Computed properties of Ir3NiB3 (R-3)

The starting structure is a calculated one from the Alexandria database (agm005906725).

How was it computed?
Structure relaxed by r2SCAN in our DFT code. Relaxed separately: PBEsol (our DFT code), the machine-learned potential PET-OMat-S and the hybrid HSE06 (our DFT code).

Computing times, on virtual CPUs of a shared AMD EPYC server
Method | k-points | One run
r2SCAN (our DFT code) | 7×7×7 | 1.8 min on 1 CPU
r2SCAN (VASP) | 7×7×7 | not given
PBEsol (our DFT code) | 7×7×7 | 75 s on 1 CPU
r2SCAN (our DFT code, second run) | 7×7×7 | 72 s on 1 CPU
HSE06 (our DFT code) | 7×7×7 | 89 s on 12 CPUs
PET-OMat-S | n/a | under 1 s on 1 CPU
PBEsol+DMFT (w2dynamics) | 6×6×6 | not given
One run is the wall time to compute the 14-atom cell from scratch, at fixed geometry with those k-points, plus any analysis of its bands, orbitals and charges, which differs between methods. DMFT's k-points and times are for primitive cells, which can have fewer atoms, and one run covers its bands and all the iterations of its loop.

The properties listed below are for a state with no moment on Ni. HSE06 tends to make a metal's bands too wide and its moments too large, so a GGA is often nearer to measurement. The density of states is a broadened average over interpolated bands, and can be 20% or more from the value at the Fermi level itself.

Where are the atoms?
data_Ir3NiB3
_symmetry_space_group_name_H-M 'R-3'
_symmetry_Int_Tables_number 148
_cell_length_a 6.245
_cell_length_b 6.245
_cell_length_c 13.622
_cell_angle_alpha 90
_cell_angle_beta 90
_cell_angle_gamma 120
loop_
_atom_site_label
_atom_site_fract_x
_atom_site_fract_y
_atom_site_fract_z
B1 0.3414 0.0383 0.0966
Ni1 0 0 0.1702
Ir1 0.0275 0.3698 0.2671

What does the calculation predict?
Property | r2SCAN | PBEsol | PET-OMat-S | HSE06
Formation energy (eV/atom) | −0.213 | −0.199 | −0.190 | −0.255
Bulk modulus (GPa) | n/a | 269 | 246 | n/a
Density of states within 0.4 eV of E_F (states/eV per atom) | 0.34 | 0.36 | n/a | 0.26
Shear modulus (GPa) | n/a | 80 | 77 | n/a

What is known of its stability?
At 0 K, PBEsol finds no imaginary vibration at the zone centre.